Relaxed structures: Li2LaYS4

In Li2LaYS4, every Li atom was replaced by Na, Cu or Ag. Each began in the structure of Li2LaYS4, and the atoms and the lattice relaxed within its symmetry.

Li2LaYS4 (I-4m2), relaxed in HSE06 (VASP):
{"group": "I-4m2", "cell": {"a": 5.555, "c": 11.512}, "sites": [["La", "2c", 0, 0.5, 0.25], ["Li", "2b", 0, 0, 0.5], ["Li", "2d", 0, 0.5, 0.75], ["S", "4e", 0, 0, 0.2347], ["S", "4f", 0, 0.5, 0.5006], ["Y", "2a", 0, 0, 0]]}

Na2LaYS4 (I-4m2), relaxed in PBEsol (VASP):
{"group": "I-4m2", "cell": {"a": 5.616, "c": 11.787}, "sites": [["La", "2c", 0, 0.5, 0.25], ["Na", "2b", 0, 0, 0.5], ["Na", "2d", 0, 0.5, 0.75], ["S", "4e", 0, 0, 0.2279], ["S", "4f", 0, 0.5, 0.0077], ["Y", "2a", 0, 0, 0]]}

Na2LaYS4 (I-4m2), relaxed in r2SCAN (VASP):
{"group": "I-4m2", "cell": {"a": 5.668, "c": 11.872}, "sites": [["La", "2c", 0, 0.5, 0.25], ["Na", "2b", 0, 0, 0.5], ["Na", "2d", 0, 0.5, 0.75], ["S", "4e", 0, 0, 0.2284], ["S", "4f", 0, 0.5, 0.0069], ["Y", "2a", 0, 0, 0]]}

Cu2LaYS4 (I-4m2), unstable to distortion according to a learned potential, relaxed in PBEsol (VASP):
{"group": "I-4m2", "cell": {"a": 5.578, "c": 10.16}, "sites": [["Cu", "2b", 0, 0, 0.5], ["Cu", "2d", 0, 0.5, 0.75], ["La", "2c", 0, 0.5, 0.25], ["S", "4e", 0, 0, 0.2629], ["S", "4f", 0, 0.5, 0.5236], ["Y", "2a", 0, 0, 0]]}

Cu2LaYS4 (I-4m2), unstable to distortion according to a learned potential, relaxed in r2SCAN (VASP):
{"group": "I-4m2", "cell": {"a": 5.64, "c": 10.339}, "sites": [["Cu", "2b", 0, 0, 0.5], ["Cu", "2d", 0, 0.5, 0.75], ["La", "2c", 0, 0.5, 0.25], ["S", "4e", 0, 0, 0.2603], ["S", "4f", 0, 0.5, 0.5222], ["Y", "2a", 0, 0, 0]]}

Ag2LaYS4 (I-4m2), unstable to distortion according to a learned potential, relaxed in PBEsol (VASP):
{"group": "I-4m2", "cell": {"a": 5.478, "c": 11.808}, "sites": [["Ag", "2b", 0, 0, 0.5], ["Ag", "2d", 0, 0.5, 0.75], ["La", "2c", 0, 0.5, 0.25], ["S", "4e", 0, 0, 0.2272], ["S", "4f", 0, 0.5, 0.0053], ["Y", "2a", 0, 0, 0]]}

Ag2LaYS4 (I-4m2), unstable to distortion according to a learned potential, relaxed in r2SCAN (VASP):
{"group": "I-4m2", "cell": {"a": 5.529, "c": 12.248}, "sites": [["Ag", "2b", 0, 0, 0.5], ["Ag", "2d", 0, 0.5, 0.75], ["La", "2c", 0, 0.5, 0.25], ["S", "4e", 0, 0, 0.2215], ["S", "4f", 0, 0.5, 0.0108], ["Y", "2a", 0, 0, 0]]}
